Relaxed structures: Pb3O4

The amount of Tl in Pb3O4 was varied, by putting it in place of one Pb atom (site 1 of 2) in cells of 28 and 14 atoms. In each cell the atoms and the lattice relaxed.

Pb3O4 (Pbam), relaxed in PBEsol (GPAW):
{"group": "Pbam", "cell": {"a": 6.824, "b": 9.893, "c": 3.435}, "sites": [["O", "4g", 0.149, 0.1928, 0], ["O", "4h", 0.1612, 0.9092, 0.5], ["Pb", "2a", 0, 0, 0], ["Pb", "4h", 0.0063, 0.6891, 0.5]]}

Pb3O4 (Pbam), relaxed in vdW-DF2 (VASP):
{"group": "Pbam", "cell": {"a": 7.008, "b": 10.383, "c": 3.597}, "sites": [["O", "4g", 0.1486, 0.1917, 0], ["O", "4h", 0.1664, 0.912, 0.5], ["Pb", "2a", 0, 0, 0], ["Pb", "4h", 0.0073, 0.6918, 0.5]]}

Tl substituting for Pb (site 1 of 2) in Pb3O4 (Pbam), 8.33% Tl, relaxed in r2SCAN (our DFT code) (doubtful):
{"group": "C2/m", "cell": {"a": 13.705, "b": 6.94, "c": 9.942, "beta": 90.29}, "sites": [["O", "4i", 0.0767, 0, 0.8009], ["O", "4i", 0.0796, 0.5, 0.8076], ["O", "4i", 0.1736, 0, 0.3067], ["O", "4i", 0.1763, 0.5, 0.3092], ["O", "8j", 0.0785, 0.2603, 0.0976], ["O", "8j", 0.1723, 0.2516, 0.5908], ["Pb", "2b", 0, 0.5, 0], ["Pb", "4i", 0.2489, 0, 0.4995], ["Pb", "8j", 0.004, 0.2508, 0.6916], ["Pb", "8j", 0.2459, 0.251, 0.1892], ["Tl", "2a", 0, 0, 0]]}

Tl substituting for Pb (site 1 of 2) in Pb3O4 (Pbam), 8.33% Tl, relaxed in PBEsol (GPAW):
{"group": "C2/m", "cell": {"a": 13.404, "b": 6.906, "c": 9.918, "beta": 90.25}, "sites": [["O", "4i", 0.0767, 0, 0.7991], ["O", "4i", 0.0793, 0.5, 0.8054], ["O", "4i", 0.1741, 0, 0.3047], ["O", "4i", 0.1765, 0.5, 0.3072], ["O", "8j", 0.0818, 0.2596, 0.095], ["O", "8j", 0.1689, 0.2516, 0.5889], ["Pb", "2b", 0, 0.5, 0], ["Pb", "4i", 0.2489, 0, 0.4995], ["Pb", "8j", 0.0039, 0.2505, 0.3085], ["Pb", "8j", 0.2458, 0.2487, 0.8111], ["Tl", "2a", 0, 0, 0]]}

Tl substituting for Pb (site 1 of 2) in Pb3O4 (Pbam), 8.33% Tl, relaxed in vdW-DF2 (VASP):
{"group": "C2/m", "cell": {"a": 13.678, "b": 7.228, "c": 10.49, "beta": 90.2}, "sites": [["O", "4i", 0.0754, 0, 0.8018], ["O", "4i", 0.0778, 0.5, 0.807], ["O", "4i", 0.1756, 0, 0.3065], ["O", "4i", 0.1777, 0.5, 0.309], ["O", "8j", 0.0874, 0.2605, 0.0894], ["O", "8j", 0.1636, 0.2512, 0.5833], ["Pb", "2b", 0, 0.5, 0], ["Pb", "4i", 0.2494, 0, 0.4994], ["Pb", "8j", 0.0089, 0.2501, 0.3043], ["Pb", "8j", 0.2408, 0.2487, 0.8073], ["Tl", "2a", 0, 0, 0]]}

Tl substituting for Pb (site 1 of 2) in Pb3O4 (Pbam), 8.33% Tl, relaxed in r2SCAN+rVV10 (our DFT code):
{"group": "C2/m", "cell": {"a": 13.413, "b": 6.9, "c": 9.878, "beta": 90.17}, "sites": [["O", "4i", 0.0757, 0, 0.7978], ["O", "4i", 0.0785, 0.5, 0.8044], ["O", "4i", 0.175, 0, 0.3039], ["O", "4i", 0.1777, 0.5, 0.3066], ["O", "8j", 0.082, 0.2601, 0.0948], ["O", "8j", 0.1688, 0.2517, 0.5886], ["Pb", "2b", 0, 0.5, 0], ["Pb", "4i", 0.2488, 0, 0.4995], ["Pb", "8j", 0.0038, 0.2506, 0.3105], ["Pb", "8j", 0.2458, 0.2488, 0.813], ["Tl", "2a", 0, 0, 0]]}

Tl substituting for Pb (site 1 of 2) in Pb3O4 (Pbam), 8.33% Tl, relaxed in LDA (CP2K):
{"group": "C2/m", "cell": {"a": 13.317, "b": 6.811, "c": 9.715, "beta": 90.2}, "sites": [["O", "4i", 0.0774, 0, 0.7953], ["O", "4i", 0.0805, 0.5, 0.8059], ["O", "4i", 0.1724, 0, 0.3053], ["O", "4i", 0.1756, 0.5, 0.308], ["O", "8j", 0.0804, 0.2618, 0.0978], ["O", "8j", 0.1706, 0.2523, 0.5901], ["Pb", "2b", 0, 0.5, 0], ["Pb", "4i", 0.2487, 0, 0.4996], ["Pb", "8j", 0.0002, 0.2516, 0.6886], ["Pb", "8j", 0.2499, 0.2512, 0.1878], ["Tl", "2a", 0, 0, 0]]}

Tl substituting for Pb (site 1 of 2) in Pb3O4 (Pbam), 16.7% Tl, spin-polarized, relaxed in r2SCAN (our DFT code) (doubtful):
14
Lattice="0 0 3.4775 6.7167 0.0516 0 0.0773 10.0594 0" pbc="T T T"
Tl 0 0 0
O 1.106 2.032 0
O 4.39 3.129 0
Pb 3.397 5.055 0
O 2.404 6.982 0
O 5.688 8.079 0
O 5.639 1.055 1.739
Pb 3.403 1.95 1.739
Pb 0.048 3.072 1.739
O 2.315 4.178 1.739
O 4.479 5.933 1.739
Pb 6.746 7.038 1.739
Pb 3.391 8.161 1.739
O 1.155 9.056 1.739

Tl substituting for Pb (site 1 of 2) in Pb3O4 (Pbam), 16.7% Tl, spin-polarized, relaxed in PBEsol (GPAW):
14
Lattice="0 0 3.459 6.5747 0.0438 0 0.0641 10.0416 0" pbc="T T T"
Tl 0 0 0
O 1.079 2.041 0
O 4.297 3.104 0
Pb 3.319 5.043 0
O 2.342 6.981 0
O 5.56 8.044 0
O 5.473 1.019 1.729
Pb 3.224 1.94 1.729
Pb 6.519 3.106 1.729
O 2.22 4.181 1.729
O 4.418 5.904 1.729
Pb 0.12 6.98 1.729
Pb 3.415 8.145 1.729
O 1.166 9.067 1.729

Tl substituting for Pb (site 1 of 2) in Pb3O4 (Pbam), 16.7% Tl, spin-polarized, relaxed in vdW-DF2 (VASP):
14
Lattice="0 0 3.6169 6.726 0.0346 0 0.048 10.5867 0" pbc="T T T"
Tl 0 0 0
O 1.075 2.123 0
O 4.363 3.281 0
Pb 3.387 5.311 0
O 2.411 7.341 0
O 5.699 8.498 0
O 5.509 1 1.808
Pb 3.231 2.059 1.808
Pb 6.598 3.231 1.808
O 2.183 4.469 1.808
O 4.591 6.153 1.808
Pb 0.176 7.391 1.808
Pb 3.543 8.562 1.808
O 1.265 9.621 1.808

Tl substituting for Pb (site 1 of 2) in Pb3O4 (Pbam), 16.7% Tl, spin-polarized, relaxed in r2SCAN+rVV10 (our DFT code):
14
Lattice="0 0 3.4602 6.6239 0.0299 0 0.0448 9.9355 0" pbc="T T T"
Tl 0 0 0
O 1.072 2.036 0
O 4.314 3.054 0
Pb 3.334 4.983 0
O 2.355 6.911 0
O 5.597 7.929 0
O 5.529 1.012 1.73
Pb 3.28 1.881 1.73
Pb 6.599 3.097 1.73
O 2.248 4.12 1.73
O 4.421 5.845 1.73
Pb 0.07 6.868 1.73
Pb 3.389 8.085 1.73
O 1.14 8.954 1.73

Tl substituting for Pb (site 1 of 2) in Pb3O4 (Pbam), 16.7% Tl, spin-polarized, relaxed in LDA (CP2K):
14
Lattice="0 0 3.4237 6.5896 0.0215 0 0.0328 9.8025 0" pbc="T T T"
Tl 0 0 0
O 1.08 2.028 0
O 4.314 3.033 0
Pb 3.311 4.912 0
O 2.308 6.791 0
O 5.542 7.796 0
O 5.519 1.038 1.712
Pb 3.321 1.875 1.712
Pb 0.031 3.04 1.712
O 2.26 4.045 1.712
O 4.363 5.779 1.712
Pb 6.592 6.784 1.712
Pb 3.301 7.949 1.712
O 1.103 8.786 1.712
